Relaxed structures: Be2CdZn2S5

Hydrostatic pressure was applied to Be2CdZn2S5. The atoms and the lattice relaxed at each pressure.

Be2CdZn2S5 (R3m), relaxed in mBEEF (VASP):
{"group": "R3m", "cell": {"a": 3.735, "c": 46.426}, "sites": [["Be", "3a", 0, 0, 0.4031], ["Be", "3a", 0, 0, 0.5983], ["Cd", "3a", 0, 0, 0.002], ["S", "3a", 0, 0, 0.0562], ["S", "3a", 0, 0, 0.2511], ["S", "3a", 0, 0, 0.4476], ["S", "3a", 0, 0, 0.6429], ["S", "3a", 0, 0, 0.849], ["Zn", "3a", 0, 0, 0.2006], ["Zn", "3a", 0, 0, 0.7992]]}

Be2CdZn2S5 (R3m), at 4 GPa, relaxed in r2SCAN (our DFT code):
{"group": "R3m", "cell": {"a": 3.65, "c": 45.91}, "sites": [["Be", "3a", 0, 0, 0.4029], ["Be", "3a", 0, 0, 0.5977], ["Cd", "3a", 0, 0, 0.0024], ["S", "3a", 0, 0, 0.0562], ["S", "3a", 0, 0, 0.251], ["S", "3a", 0, 0, 0.4476], ["S", "3a", 0, 0, 0.6423], ["S", "3a", 0, 0, 0.8491], ["Zn", "3a", 0, 0, 0.2013], ["Zn", "3a", 0, 0, 0.7996]]}

Be2CdZn2S5 (R3m), at 4 GPa, relaxed in PBEsol (our DFT code):
{"group": "R3m", "cell": {"a": 3.625, "c": 45.574}, "sites": [["Be", "3a", 0, 0, 0.4024], ["Be", "3a", 0, 0, 0.5975], ["Cd", "3a", 0, 0, 0.9975], ["S", "3a", 0, 0, 0.1509], ["S", "3a", 0, 0, 0.3576], ["S", "3a", 0, 0, 0.5525], ["S", "3a", 0, 0, 0.7488], ["S", "3a", 0, 0, 0.9438], ["Zn", "3a", 0, 0, 0.2004], ["Zn", "3a", 0, 0, 0.7986]]}

Be2CdZn2S5 (R3m), at 8 GPa, relaxed in r2SCAN (our DFT code):
{"group": "R3m", "cell": {"a": 3.595, "c": 45.49}, "sites": [["Be", "3a", 0, 0, 0.4028], ["Be", "3a", 0, 0, 0.5975], ["Cd", "3a", 0, 0, 0.0028], ["S", "3a", 0, 0, 0.0563], ["S", "3a", 0, 0, 0.251], ["S", "3a", 0, 0, 0.4474], ["S", "3a", 0, 0, 0.642], ["S", "3a", 0, 0, 0.849], ["Zn", "3a", 0, 0, 0.2015], ["Zn", "3a", 0, 0, 0.7997]]}

Be2CdZn2S5 (R3m), at 8 GPa, relaxed in PBEsol (our DFT code):
{"group": "R3m", "cell": {"a": 3.57, "c": 45.167}, "sites": [["Be", "3a", 0, 0, 0.4025], ["Be", "3a", 0, 0, 0.5976], ["Cd", "3a", 0, 0, 0.9971], ["S", "3a", 0, 0, 0.151], ["S", "3a", 0, 0, 0.3579], ["S", "3a", 0, 0, 0.5528], ["S", "3a", 0, 0, 0.7487], ["S", "3a", 0, 0, 0.9437], ["Zn", "3a", 0, 0, 0.2003], ["Zn", "3a", 0, 0, 0.7984]]}

Be2CdZn2S5 (R3m), at 8 GPa, relaxed in mBEEF (VASP):
{"group": "R3m", "cell": {"a": 3.602, "c": 45.49}, "sites": [["Be", "3a", 0, 0, 0.4022], ["Be", "3a", 0, 0, 0.5974], ["Cd", "3a", 0, 0, 0.9973], ["S", "3a", 0, 0, 0.1511], ["S", "3a", 0, 0, 0.3578], ["S", "3a", 0, 0, 0.5528], ["S", "3a", 0, 0, 0.7486], ["S", "3a", 0, 0, 0.9438], ["Zn", "3a", 0, 0, 0.2006], ["Zn", "3a", 0, 0, 0.7983]]}

Be2CdZn2S5 (R3m), at 12 GPa, relaxed in r2SCAN (our DFT code):
{"group": "R3m", "cell": {"a": 3.546, "c": 45.143}, "sites": [["Be", "3a", 0, 0, 0.4026], ["Be", "3a", 0, 0, 0.5974], ["Cd", "3a", 0, 0, 0.0031], ["S", "3a", 0, 0, 0.0564], ["S", "3a", 0, 0, 0.2511], ["S", "3a", 0, 0, 0.4472], ["S", "3a", 0, 0, 0.6418], ["S", "3a", 0, 0, 0.8489], ["Zn", "3a", 0, 0, 0.2017], ["Zn", "3a", 0, 0, 0.7998]]}

Be2CdZn2S5 (R3m), at 12 GPa, relaxed in PBEsol (our DFT code):
{"group": "R3m", "cell": {"a": 3.522, "c": 44.836}, "sites": [["Be", "3a", 0, 0, 0.4027], ["Be", "3a", 0, 0, 0.5977], ["Cd", "3a", 0, 0, 0.9968], ["S", "3a", 0, 0, 0.1511], ["S", "3a", 0, 0, 0.3581], ["S", "3a", 0, 0, 0.553], ["S", "3a", 0, 0, 0.7486], ["S", "3a", 0, 0, 0.9436], ["Zn", "3a", 0, 0, 0.2002], ["Zn", "3a", 0, 0, 0.7981]]}

Be2CdZn2S5 (R3m), at 12 GPa, relaxed in mBEEF (VASP):
{"group": "R3m", "cell": {"a": 3.554, "c": 45.078}, "sites": [["Be", "3a", 0, 0, 0.4026], ["Be", "3a", 0, 0, 0.5976], ["Cd", "3a", 0, 0, 0.003], ["S", "3a", 0, 0, 0.0564], ["S", "3a", 0, 0, 0.2513], ["S", "3a", 0, 0, 0.4471], ["S", "3a", 0, 0, 0.642], ["S", "3a", 0, 0, 0.8488], ["Zn", "3a", 0, 0, 0.2017], ["Zn", "3a", 0, 0, 0.7994]]}

Be2CdZn2S5 (R3m), at 16 GPa, relaxed in r2SCAN (our DFT code):
{"group": "R3m", "cell": {"a": 3.503, "c": 44.851}, "sites": [["Be", "3a", 0, 0, 0.4027], ["Be", "3a", 0, 0, 0.5975], ["Cd", "3a", 0, 0, 0.9966], ["S", "3a", 0, 0, 0.1512], ["S", "3a", 0, 0, 0.3584], ["S", "3a", 0, 0, 0.553], ["S", "3a", 0, 0, 0.7489], ["S", "3a", 0, 0, 0.9436], ["Zn", "3a", 0, 0, 0.2001], ["Zn", "3a", 0, 0, 0.7981]]}

Be2CdZn2S5 (R3m), at 16 GPa, relaxed in PBEsol (our DFT code):
{"group": "R3m", "cell": {"a": 3.478, "c": 44.561}, "sites": [["Be", "3a", 0, 0, 0.4022], ["Be", "3a", 0, 0, 0.5972], ["Cd", "3a", 0, 0, 0.0035], ["S", "3a", 0, 0, 0.0565], ["S", "3a", 0, 0, 0.2514], ["S", "3a", 0, 0, 0.4468], ["S", "3a", 0, 0, 0.6416], ["S", "3a", 0, 0, 0.8488], ["Zn", "3a", 0, 0, 0.2021], ["Zn", "3a", 0, 0, 0.7999]]}

Be2CdZn2S5 (R3m), at 16 GPa, relaxed in mBEEF (VASP):
{"group": "R3m", "cell": {"a": 3.508, "c": 44.765}, "sites": [["Be", "3a", 0, 0, 0.4026], ["Be", "3a", 0, 0, 0.5974], ["Cd", "3a", 0, 0, 0.0033], ["S", "3a", 0, 0, 0.0565], ["S", "3a", 0, 0, 0.2512], ["S", "3a", 0, 0, 0.447], ["S", "3a", 0, 0, 0.6418], ["S", "3a", 0, 0, 0.8487], ["Zn", "3a", 0, 0, 0.2018], ["Zn", "3a", 0, 0, 0.7995]]}
